Relaxed structures: CsAlSe2

In CsAlSe2, every Se atom was replaced by S or Te. Each began in the structure of CsAlSe2, and the atoms and the lattice relaxed within its symmetry.

CsAlSe2 (C2/c), relaxed in HSE06 (VASP):
{"group": "C2/c", "cell": {"a": 7.922, "b": 12.828, "c": 6.058, "beta": 112.43}, "sites": [["Al", "4e", 0, 0.4973, 0.75], ["Cs", "4e", 0, 0.1429, 0.25], ["Se", "8f", 0.1803, 0.399, 0.0947]]}

CsAlSe2 (C2/c), relaxed in PBEsol (GPAW):
{"group": "C2/c", "cell": {"a": 7.678, "b": 12.471, "c": 6.025, "beta": 112.91}, "sites": [["Al", "4e", 0, 0.4972, 0.75], ["Cs", "4e", 0, 0.1409, 0.25], ["Se", "8f", 0.1874, 0.3944, 0.0978]]}

CsAlSe2 (C2/c), relaxed in AM05 (VASP):
{"group": "C2/c", "cell": {"a": 7.907, "b": 12.791, "c": 6.047, "beta": 112.35}, "sites": [["Al", "4e", 0, 0.0026, 0.75], ["Cs", "4e", 0, 0.3581, 0.25], ["Se", "8f", 0.182, 0.102, 0.0953]]}

CsAlSe2 (C2/c), relaxed in SCAN (GPAW):
{"group": "C2/c", "cell": {"a": 7.766, "b": 12.7, "c": 6.036, "beta": 112.77}, "sites": [["Al", "4e", 0, 0.0026, 0.75], ["Cs", "4e", 0, 0.357, 0.25], ["Se", "8f", 0.1842, 0.1027, 0.0962]]}

CsAlS2 (C2/c), relaxed in HSE06 (VASP):
{"group": "C2/c", "cell": {"a": 7.639, "b": 12.447, "c": 5.787, "beta": 111.99}, "sites": [["Al", "4e", 0, 0.4973, 0.75], ["Cs", "4e", 0, 0.1463, 0.25], ["S", "8f", 0.175, 0.4034, 0.0912]]}

CsAlS2 (C2/c), relaxed in PBEsol (GPAW):
{"group": "C2/c", "cell": {"a": 7.438, "b": 12.126, "c": 5.769, "beta": 112.47}, "sites": [["Al", "4e", 0, 0.003, 0.75], ["Cs", "4e", 0, 0.3551, 0.25], ["S", "8f", 0.1817, 0.1002, 0.0946]]}

CsAlS2 (C2/c), relaxed in AM05 (VASP):
{"group": "C2/c", "cell": {"a": 7.625, "b": 12.429, "c": 5.782, "beta": 111.95}, "sites": [["Al", "4e", 0, 0.4973, 0.75], ["Cs", "4e", 0, 0.1455, 0.25], ["S", "8f", 0.1766, 0.4028, 0.0919]]}

CsAlS2 (C2/c), relaxed in SCAN (GPAW):
{"group": "C2/c", "cell": {"a": 7.497, "b": 12.299, "c": 5.777, "beta": 112.34}, "sites": [["Al", "4e", 0, 0.4973, 0.75], ["Cs", "4e", 0, 0.1463, 0.25], ["S", "8f", 0.1781, 0.4017, 0.0923]]}

CsAlTe2 (C2/c), relaxed in HSE06 (VASP):
{"group": "C2/c", "cell": {"a": 8.455, "b": 13.459, "c": 6.576, "beta": 113.55}, "sites": [["Al", "4e", 0, 0.0031, 0.75], ["Cs", "4e", 0, 0.3639, 0.25], ["Te", "8f", 0.1859, 0.1076, 0.1012]]}

CsAlTe2 (C2/c), relaxed in PBEsol (GPAW):
{"group": "C2/c", "cell": {"a": 8.099, "b": 13.084, "c": 6.505, "beta": 113.94}, "sites": [["Al", "4e", 0, 0.4968, 0.75], ["Cs", "4e", 0, 0.1335, 0.25], ["Te", "8f", 0.1934, 0.3863, 0.1035]]}

CsAlTe2 (C2/c), relaxed in AM05 (VASP):
{"group": "C2/c", "cell": {"a": 8.419, "b": 13.417, "c": 6.54, "beta": 113.26}, "sites": [["Al", "4e", 0, 0.497, 0.75], ["Cs", "4e", 0, 0.1351, 0.25], ["Te", "8f", 0.1877, 0.3911, 0.1011]]}

CsAlTe2 (C2/c), relaxed in SCAN (GPAW):
{"group": "C2/c", "cell": {"a": 8.252, "b": 13.368, "c": 6.566, "beta": 113.9}, "sites": [["Al", "4e", 0, 0.4968, 0.75], ["Cs", "4e", 0, 0.1358, 0.25], ["Te", "8f", 0.189, 0.39, 0.102]]}

CsAlS2 (C2/c), held on the lattice of CsAlSe2, relaxed in HSE06 (VASP):
{"group": "C2/c", "cell": {"a": 7.924, "b": 12.827, "c": 6.058, "beta": 112.44}, "sites": [["Al", "4e", 0, 0.4974, 0.75], ["Cs", "4e", 0, 0.1454, 0.25], ["S", "8f", 0.1678, 0.4088, 0.0887]]}

CsAlS2 (C2/c), held on the lattice of CsAlSe2, relaxed in PBEsol (GPAW):
{"group": "C2/c", "cell": {"a": 7.677, "b": 12.471, "c": 6.025, "beta": 112.92}, "sites": [["Al", "4e", 0, 0.497, 0.75], ["Cs", "4e", 0, 0.1441, 0.25], ["S", "8f", 0.1751, 0.4049, 0.0923]]}

CsAlS2 (C2/c), held on the lattice of CsAlSe2, relaxed in r2SCAN (VASP):
{"group": "C2/c", "cell": {"a": 7.806, "b": 12.778, "c": 6.051, "beta": 112.66}, "sites": [["Al", "4e", 0, 0.4975, 0.75], ["Cs", "4e", 0, 0.1455, 0.25], ["S", "8f", 0.1701, 0.4077, 0.0891]]}

CsAlS2 (C2/c), held on the lattice of CsAlSe2, relaxed in AM05 (VASP):
{"group": "C2/c", "cell": {"a": 7.905, "b": 12.793, "c": 6.046, "beta": 112.35}, "sites": [["Al", "4e", 0, 0.4974, 0.75], ["Cs", "4e", 0, 0.1445, 0.25], ["S", "8f", 0.1696, 0.4082, 0.0893]]}

CsAlS2 (C2/c), held on the lattice of CsAlSe2, relaxed in SCAN (GPAW):
{"group": "C2/c", "cell": {"a": 7.765, "b": 12.7, "c": 6.036, "beta": 112.77}, "sites": [["Al", "4e", 0, 0.4974, 0.75], ["Cs", "4e", 0, 0.1454, 0.25], ["S", "8f", 0.1711, 0.407, 0.0898]]}
